Computed properties of Y2Sc3AgSe8 (R3m)

Y2Sc3AgSe8 was modelled from Sc5AgSe8 (F-43m) by replacing 40% of the Sc by Al in an ordered pattern, then replacing Al by Y.

Structure relaxed by HSE06 in a DFT program. Also run on that structure: the hybrid DD-RSH-CAM+SOC. Relaxed separately: r2SCAN and the machine-learned potential MACE-MPA-0.

Computing times, on virtual CPUs of a shared Intel Xeon server
Method | k-points | One run
HSE06 | 2×2×2 | 1.7 min on 1 CPU
r2SCAN | 4×4×4 | 2.5 min on 1 CPU
DD-RSH-CAM+SOC | 3×3×3 | 5.9 min on 12 CPUs
MACE-MPA-0 | n/a | under 1 s on 1 CPU
One run is the wall time to compute the 14-atom cell from scratch, at fixed geometry with those k-points, plus any analysis of its bands, orbitals and charges, which differs between methods. One run of DD-RSH-CAM+SOC leaves out the run for its permittivity. Semilocal runs correct the energies, forces and stresses of HSE06 for a coarse k-mesh, and a single run's time leaves them out.

DD-RSH-CAM is a range-separated dielectric-dependent hybrid on PBE, with full exact exchange at short range and a share 1/ε∞ at long range. Its range is here the published mean, and isn't fitted. By the cell's electronic permittivity in r2SCAN, 1/ε∞ is 14.7%. The HSE06 k-mesh is coarse, which can put its gap about 0.05 eV off.

Property | Method and value
Band gap (eV) | HSE06 gives 2.31, r2SCAN gives 1.71, DD-RSH-CAM+SOC gives 2.57
Formation energy (eV/atom) | HSE06 gives −1.801, r2SCAN gives −1.812, MACE-MPA-0 gives −1.560
Volume per atom (Å³) | HSE06 gives 26.96, r2SCAN gives 26.92, MACE-MPA-0 gives 27.41
Bulk modulus (GPa) | MACE-MPA-0 gives 51
Harmonic-mean electron mass (m_e) | r2SCAN gives 0.624
Harmonic-mean hole mass (m_e) | r2SCAN gives 0.73
Shear modulus (GPa) | MACE-MPA-0 gives 11

In HSE06 the gap is direct.

At 0 K, HSE06 finds no imaginary vibration at the zone centre.

data_Y2Sc3AgSe8
_symmetry_space_group_name_H-M 'R3m'
_symmetry_Int_Tables_number 160
_cell_length_a 8.054
_cell_length_b 8.054
_cell_length_c 20.155
_cell_angle_alpha 90
_cell_angle_beta 90
_cell_angle_gamma 120
loop_
_atom_site_label
_atom_site_fract_x
_atom_site_fract_y
_atom_site_fract_z
Y1 0 0 0.2526
Sc1 0.5076 0.0153 0.1231
Y2 0 0 0.6291
Se1 0.1791 0.3582 0.2005
Se2 0 0 0.3885
Se3 0.3511 0.1756 0.0491
Se4 0 0 0.8649
Ag1 0 0 0.997

Sc has 6 Se at 2.67 to 2.79 Å; Ag has 4 Se at 2.66 Å.